Relaxed structures: NaAu3TiTe4

In NaAu3TiTe4, one Te atom in 16 was replaced by As, Se or I. All runs used one cell of 36 atoms, in which the atoms and the lattice relaxed.

NaAu3TiTe4 (P-43m), relaxed in r2SCAN+D3(BJ)-ATM (our DFT code):
{"group": "P-43m", "cell": {"a": 6.445}, "sites": [["Au", "3c", 0, 0.5, 0.5], ["Na", "1a", 0, 0, 0], ["Te", "4e", 0.2631, 0.2631, 0.2631], ["Ti", "1b", 0.5, 0.5, 0.5]]}

As substituting for Te in NaAu3TiTe4 (P-43m), 1 in 16, relaxed in r2SCAN (our DFT code):
{"group": "R3m", "cell": {"a": 18.161, "c": 11.334}, "sites": [["As", "3a", 0, 0, 0.7795], ["Au", "9b", 0.0816, 0.1632, 0.1669], ["Au", "9b", 0.1572, 0.0786, 0.8232], ["Au", "18c", 0.0022, 0.251, 0.4978], ["Na", "3a", 0, 0, 0.5357], ["Na", "9b", 0.1669, 0.3339, 0.8412], ["Te", "9b", 0.0013, 0.5007, 0.7683], ["Te", "9b", 0.0859, 0.1718, 0.4098], ["Te", "9b", 0.1593, 0.0797, 0.0735], ["Te", "18c", 0.0892, 0.4139, 0.4086], ["Ti", "3a", 0, 0, 0.995], ["Ti", "9b", 0.0018, 0.5009, 0.0009]]}

As substituting for Te in NaAu3TiTe4 (P-43m), 1 in 16, relaxed in PBEsol (our DFT code):
{"group": "R3m", "cell": {"a": 17.908, "c": 11.296}, "sites": [["As", "3a", 0, 0, 0.7797], ["Au", "9b", 0.0814, 0.1628, 0.1663], ["Au", "9b", 0.1589, 0.0794, 0.8246], ["Au", "18c", 0.0031, 0.2516, 0.4972], ["Na", "3a", 0, 0, 0.5388], ["Na", "9b", 0.167, 0.334, 0.846], ["Te", "9b", 0.0012, 0.5006, 0.7694], ["Te", "9b", 0.085, 0.17, 0.4082], ["Te", "9b", 0.1608, 0.0804, 0.072], ["Te", "18c", 0.0885, 0.415, 0.4068], ["Ti", "3a", 0, 0, 0.9952], ["Ti", "9b", 0.0017, 0.5009, 0.001]]}

As substituting for Te in NaAu3TiTe4 (P-43m), 1 in 16, relaxed in r2SCAN+D3(BJ)-ATM (our DFT code):
{"group": "R3m", "cell": {"a": 18.02, "c": 11.295}, "sites": [["As", "3a", 0, 0, 0.2793], ["Au", "9b", 0.0813, 0.1626, 0.6669], ["Au", "9b", 0.158, 0.079, 0.3229], ["Au", "18c", 0.0025, 0.2511, 0.9977], ["Na", "3a", 0, 0, 0.0369], ["Na", "9b", 0.167, 0.3339, 0.3433], ["Te", "9b", 0.0015, 0.5007, 0.268], ["Te", "9b", 0.0852, 0.1703, 0.9095], ["Te", "9b", 0.1606, 0.0803, 0.5727], ["Te", "18c", 0.0885, 0.4145, 0.9083], ["Ti", "3a", 0, 0, 0.4951], ["Ti", "9b", 0.0019, 0.5009, 0.501]]}

Se substituting for Te in NaAu3TiTe4 (P-43m), 1 in 16, relaxed in r2SCAN (our DFT code):
{"group": "R3m", "cell": {"a": 18.135, "c": 11.36}, "sites": [["Au", "9b", 0.082, 0.1641, 0.6655], ["Au", "9b", 0.1682, 0.0841, 0.3297], ["Au", "18c", 0.0025, 0.2506, 0.9968], ["Na", "3a", 0, 0, 0.0402], ["Na", "9b", 0.167, 0.334, 0.3427], ["Se", "3a", 0, 0, 0.2836], ["Te", "9b", 0.0005, 0.5003, 0.2677], ["Te", "9b", 0.0855, 0.1709, 0.9081], ["Te", "9b", 0.1593, 0.0796, 0.5726], ["Te", "18c", 0.0872, 0.4135, 0.9068], ["Ti", "3a", 0, 0, 0.4954], ["Ti", "9b", 0.0012, 0.5006, 0.5001]]}

Se substituting for Te in NaAu3TiTe4 (P-43m), 1 in 16, relaxed in PBEsol (our DFT code):
{"group": "R3m", "cell": {"a": 17.884, "c": 11.314}, "sites": [["Au", "9b", 0.0816, 0.1632, 0.165], ["Au", "9b", 0.1673, 0.0836, 0.8284], ["Au", "18c", 0.0033, 0.2511, 0.4966], ["Na", "3a", 0, 0, 0.5424], ["Na", "9b", 0.1671, 0.3342, 0.8475], ["Se", "3a", 0, 0, 0.7834], ["Te", "9b", 0.0005, 0.5002, 0.769], ["Te", "9b", 0.0846, 0.1692, 0.4068], ["Te", "9b", 0.1609, 0.0805, 0.0709], ["Te", "18c", 0.0865, 0.4145, 0.4057], ["Ti", "3a", 0, 0, 0.9954], ["Ti", "9b", 0.0012, 0.5006, 0.0006]]}

Se substituting for Te in NaAu3TiTe4 (P-43m), 1 in 16, relaxed in r2SCAN+D3(BJ)-ATM (our DFT code):
{"group": "R3m", "cell": {"a": 17.983, "c": 11.332}, "sites": [["Au", "9b", 0.0816, 0.1632, 0.6658], ["Au", "9b", 0.1681, 0.0841, 0.3286], ["Au", "18c", 0.003, 0.2509, 0.9967], ["Na", "3a", 0, 0, 0.0418], ["Na", "9b", 0.1671, 0.3342, 0.3454], ["Se", "3a", 0, 0, 0.2832], ["Te", "9b", 0.0008, 0.5004, 0.2678], ["Te", "9b", 0.0847, 0.1693, 0.9078], ["Te", "9b", 0.1607, 0.0803, 0.5717], ["Te", "18c", 0.0865, 0.4142, 0.9063], ["Ti", "3a", 0, 0, 0.4954], ["Ti", "9b", 0.0013, 0.5006, 0.5003]]}

Se substituting for Te in NaAu3TiTe4 (P-43m), 1 in 16, relaxed in HSE06 (VASP):
{"group": "R3m", "cell": {"a": 18.17, "c": 11.35}, "sites": [["Au", "9b", 0.0823, 0.1647, 0.1655], ["Au", "9b", 0.1676, 0.0838, 0.8304], ["Au", "18c", 0.002, 0.2503, 0.4974], ["Na", "3a", 0, 0, 0.5384], ["Na", "9b", 0.1669, 0.3338, 0.8409], ["Se", "3a", 0, 0, 0.7845], ["Te", "9b", 0.0004, 0.5002, 0.7683], ["Te", "9b", 0.0864, 0.1728, 0.4078], ["Te", "9b", 0.1577, 0.0789, 0.0728], ["Te", "18c", 0.088, 0.4126, 0.4069], ["Ti", "3a", 0, 0, 0.9952], ["Ti", "9b", 0.0011, 0.5006, 0.9995]]}
